Zr4IrPtNi2Ge8 (Cm)

This crystal was modelled from Zr2PtNiGe4 (Pm; itself made from NiGe by substitution) by replacing 50% of the Pt by Ir in an ordered pattern.

We optimised the atoms and lattice with plane-wave PBEsol in VASP, keeping the symmetry. We then ran r2SCAN (VASP) on the result. For comparison we relaxed it with the machine-learned potential MACE-MPA-0.

Computing times, on virtual CPUs of a shared AMD EPYC server
Method | k-points | One run
PBEsol (VASP) | 5×5×5 | 3.4 min on 16 CPUs
r2SCAN (VASP) | 5×5×5 | 7 min on 16 CPUs
MACE-MPA-0 | n/a | under 1 s on 1 CPU
One run is the wall time to compute the 16-atom cell from scratch, at fixed geometry with those k-points, plus any analysis of its bands, orbitals and charges, which differs between methods.

The properties listed below are for a state with no moment on Ni. The density of states is a broadened average over interpolated bands, and can be 20% or more from the value at the Fermi level itself.

The crystal is monoclinic, Cm (No. 8), with a = 11.319 Å, b = 7.561 Å, c = 8.487 Å, β = 131.8°. Its sites are Ni 4b (0.0948, 0.249, 0.497); Ge 2a (0.2788, 0, 0.665), 2a (0.7818, 0, 0.663), 4b (0.2044, 0.255, 0.333), 2a (0.9556, 0, 0.258), 2a (0.4587, 0, 0.258), 4b (0.0553, 0.248, 0.747); Zr 2a (0.6278, 0, 0.024), 2a (0.1288, 0, 0.027), 4b (0.3781, 0.251, 0.977); Ir 2a (0.9043, 0, 0.499); Pt 2a (0.3991, 0, 0.496).

Property | Method and value
Formation energy (eV/atom) | PBEsol gives −0.518, MACE-MPA-0 gives −0.451
Volume per atom (Å³) | PBEsol gives 16.93, MACE-MPA-0 gives 17.80
Bulk modulus (GPa) | MACE-MPA-0 gives 97
Density of states within 0.4 eV of E_F (states/eV per atom) | PBEsol gives 0.41, r2SCAN gives 0.35

It has no band gap in PBEsol.

At 0 K, MACE-MPA-0 finds no imaginary vibration at the zone centre.